Relaxed structures: Ta3WMo2

In Ta3WMo2, every W atom was replaced by Cr or Nb. Each began in the structure of Ta3WMo2, and the atoms and the lattice relaxed within its symmetry.

Ta3WMo2 (P4/mmm), relaxed in LDA (VASP):
{"group": "P4/mmm", "cell": {"a": 3.181, "c": 9.545}, "sites": [["Mo", "2h", 0.5, 0.5, 0.1663], ["Ta", "1a", 0, 0, 0], ["Ta", "2g", 0, 0, 0.3322], ["W", "1d", 0.5, 0.5, 0.5]]}

Ta3WMo2 (P4/mmm), relaxed in MS-B86bl (VASP):
{"group": "P4/mmm", "cell": {"a": 3.208, "c": 9.632}, "sites": [["Mo", "2h", 0.5, 0.5, 0.1666], ["Ta", "1a", 0, 0, 0], ["Ta", "2g", 0, 0, 0.3324], ["W", "1d", 0.5, 0.5, 0.5]]}

Ta3WMo2 (P4/mmm), relaxed in HSE12s (our DFT code):
{"group": "P4/mmm", "cell": {"a": 3.206, "c": 9.675}, "sites": [["Mo", "2h", 0.5, 0.5, 0.1667], ["Ta", "1a", 0, 0, 0], ["Ta", "2g", 0, 0, 0.3313], ["W", "1d", 0.5, 0.5, 0.5]]}

Ta3WMo2 (P4/mmm), relaxed in WC (SIESTA):
{"group": "P4/mmm", "cell": {"a": 3.207, "c": 9.627}, "sites": [["Mo", "2h", 0.5, 0.5, 0.1663], ["Ta", "1a", 0, 0, 0], ["Ta", "2g", 0, 0, 0.3322], ["W", "1d", 0.5, 0.5, 0.5]]}

Ta3CrMo2 (P4/mmm), relaxed in PBEsol (our DFT code):
{"group": "P4/mmm", "cell": {"a": 3.156, "c": 9.451}, "sites": [["Cr", "1d", 0.5, 0.5, 0.5], ["Mo", "2h", 0.5, 0.5, 0.1703], ["Ta", "1a", 0, 0, 0], ["Ta", "2g", 0, 0, 0.3403]]}

Ta3CrMo2 (P4/mmm), relaxed in LDA (VASP):
{"group": "P4/mmm", "cell": {"a": 3.136, "c": 9.396}, "sites": [["Cr", "1d", 0.5, 0.5, 0.5], ["Mo", "2h", 0.5, 0.5, 0.1704], ["Ta", "1a", 0, 0, 0], ["Ta", "2g", 0, 0, 0.3407]]}

Ta3CrMo2 (P4/mmm), relaxed in MS-B86bl (VASP):
{"group": "P4/mmm", "cell": {"a": 3.165, "c": 9.495}, "sites": [["Cr", "1d", 0.5, 0.5, 0.5], ["Mo", "2h", 0.5, 0.5, 0.17], ["Ta", "1a", 0, 0, 0], ["Ta", "2g", 0, 0, 0.341]]}

Ta3CrMo2 (P4/mmm), relaxed in HSE06 (our DFT code):
{"group": "P4/mmm", "cell": {"a": 3.165, "c": 9.526}, "sites": [["Cr", "1d", 0.5, 0.5, 0.5], ["Mo", "2h", 0.5, 0.5, 0.1693], ["Ta", "1a", 0, 0, 0], ["Ta", "2g", 0, 0, 0.3419]]}

Ta3NbMo2 (P4/mmm), relaxed in MS-B86bl (VASP):
{"group": "P4/mmm", "cell": {"a": 3.219, "c": 9.797}, "sites": [["Mo", "2h", 0.5, 0.5, 0.1652], ["Nb", "1d", 0.5, 0.5, 0.5], ["Ta", "1a", 0, 0, 0], ["Ta", "2g", 0, 0, 0.3243]]}

Ta3NbMo2 (P4/mmm), relaxed in HSE12s (our DFT code):
{"group": "P4/mmm", "cell": {"a": 3.216, "c": 9.867}, "sites": [["Mo", "2h", 0.5, 0.5, 0.1651], ["Nb", "1d", 0.5, 0.5, 0.5], ["Ta", "1a", 0, 0, 0], ["Ta", "2g", 0, 0, 0.3209]]}

Ta3NbMo2 (P4/mmm), relaxed in WC (SIESTA):
{"group": "P4/mmm", "cell": {"a": 3.216, "c": 9.77}, "sites": [["Mo", "2h", 0.5, 0.5, 0.1653], ["Nb", "1d", 0.5, 0.5, 0.5], ["Ta", "1a", 0, 0, 0], ["Ta", "2g", 0, 0, 0.3249]]}

Ta3CrMo2 (P4/mmm), held on the lattice of Ta3WMo2, relaxed in r2SCAN (our DFT code):
{"group": "P4/mmm", "cell": {"a": 3.218, "c": 9.66}, "sites": [["Cr", "1d", 0.5, 0.5, 0.5], ["Mo", "2h", 0.5, 0.5, 0.17], ["Ta", "1a", 0, 0, 0], ["Ta", "2g", 0, 0, 0.3403]]}

Ta3CrMo2 (P4/mmm), held on the lattice of Ta3WMo2, relaxed in PBEsol (our DFT code):
{"group": "P4/mmm", "cell": {"a": 3.198, "c": 9.6}, "sites": [["Cr", "1d", 0.5, 0.5, 0.5], ["Mo", "2h", 0.5, 0.5, 0.1702], ["Ta", "1a", 0, 0, 0], ["Ta", "2g", 0, 0, 0.3399]]}

Ta3CrMo2 (P4/mmm), held on the lattice of Ta3WMo2, relaxed in LDA (VASP):
{"group": "P4/mmm", "cell": {"a": 3.181, "c": 9.546}, "sites": [["Cr", "1d", 0.5, 0.5, 0.5], ["Mo", "2h", 0.5, 0.5, 0.1703], ["Ta", "1a", 0, 0, 0], ["Ta", "2g", 0, 0, 0.3403]]}

Ta3CrMo2 (P4/mmm), held on the lattice of Ta3WMo2, relaxed in MS-B86bl (VASP):
{"group": "P4/mmm", "cell": {"a": 3.208, "c": 9.632}, "sites": [["Cr", "1d", 0.5, 0.5, 0.5], ["Mo", "2h", 0.5, 0.5, 0.1699], ["Ta", "1a", 0, 0, 0], ["Ta", "2g", 0, 0, 0.3407]]}

Ta3CrMo2 (P4/mmm), held on the lattice of Ta3WMo2, relaxed in HSE06 (our DFT code):
{"group": "P4/mmm", "cell": {"a": 3.208, "c": 9.684}, "sites": [["Cr", "1d", 0.5, 0.5, 0.5], ["Mo", "2h", 0.5, 0.5, 0.169], ["Ta", "1a", 0, 0, 0], ["Ta", "2g", 0, 0, 0.3417]]}
